Relaxed structures: Ca2GdO3

In Ca2GdO3, every Gd atom was replaced by La or Dy. Each began in the structure of Ca2GdO3, and the atoms and the lattice relaxed within its symmetry.

Ca2GdO3 (P-3m1), spin-polarized, not the ground state, relaxed in r2SCAN:
{"group": "P-3m1", "cell": {"a": 3.387, "c": 8.447}, "sites": [["Ca", "2d", "1/3", "2/3", 0.3372], ["Gd", "1a", 0, 0, 0], ["O", "1b", 0, 0, 0.5], ["O", "2d", "1/3", "2/3", 0.828]]}

Ca2GdO3 (P-3m1), spin-polarized, not the ground state, relaxed in HSE06:
{"group": "P-3m1", "cell": {"a": 3.386, "c": 8.474}, "sites": [["Ca", "2d", "1/3", "2/3", 0.3371], ["Gd", "1a", 0, 0, 0], ["O", "1b", 0, 0, 0.5], ["O", "2d", "1/3", "2/3", 0.8261]]}

Ca2LaO3 (P-3m1), relaxed in r2SCAN:
{"group": "P-3m1", "cell": {"a": 3.439, "c": 8.713}, "sites": [["Ca", "2d", "1/3", "2/3", 0.3428], ["La", "1a", 0, 0, 0], ["O", "1b", 0, 0, 0.5], ["O", "2d", "1/3", "2/3", 0.8129]]}

Ca2LaO3 (P-3m1), relaxed in HSE06:
{"group": "P-3m1", "cell": {"a": 3.437, "c": 8.703}, "sites": [["Ca", "2d", "1/3", "2/3", 0.3422], ["La", "1a", 0, 0, 0], ["O", "1b", 0, 0, 0.5], ["O", "2d", "1/3", "2/3", 0.8138]]}

Ca2DyO3 (P-3m1), spin-polarized, relaxed in HSE06:
{"group": "P-3m1", "cell": {"a": 3.417, "c": 8.446}, "sites": [["Ca", "2d", "1/3", "2/3", 0.3376], ["Dy", "1a", 0, 0, 0], ["O", "1b", 0, 0, 0.5], ["O", "2d", "1/3", "2/3", 0.8277]]}
